Relaxed structures: LaNi2In

The crystal structure of LaNi2In was changed from Pmma to Amm2, P63/mmc or R-3m. The composition was held, and the atoms and the lattice relaxed within each structure's symmetry.

LaNi2In (Pmma), relaxed in r2SCAN (VASP):
{"group": "Pmma", "cell": {"a": 5.271, "b": 4.1, "c": 7.159}, "sites": [["In", "2f", 0.25, 0.5, 0.3367], ["La", "2e", 0.25, 0, 0.7294], ["Ni", "2b", 0, 0.5, 0], ["Ni", "2e", 0.25, 0, 0.1069]]}

LaNi2In (Amm2), relaxed in PBEsol (VASP):
{"group": "Amm2", "cell": {"a": 4.019, "b": 3.815, "c": 9.637}, "sites": [["In", "2b", 0.5, 0, 0.7102], ["La", "2a", 0, 0, 0.0001], ["Ni", "2a", 0, 0, 0.2751], ["Ni", "2b", 0.5, 0, 0.4192]]}

LaNi2In (P63/mmc), relaxed in PBEsol (VASP):
{"group": "P6_3/mmc", "cell": {"a": 4.417, "c": 9.131}, "sites": [["In", "2a", 0, 0, 0], ["La", "2c", "1/3", "2/3", 0.25], ["Ni", "4f", "1/3", "2/3", 0.5531]]}

LaNi2In (R-3m), relaxed in PBEsol (VASP):
{"group": "R-3m", "cell": {"a": 4.418, "c": 13.781}, "sites": [["In", "3b", 0, 0, 0.5], ["La", "3a", 0, 0, 0], ["Ni", "6c", 0, 0, 0.1987]]}
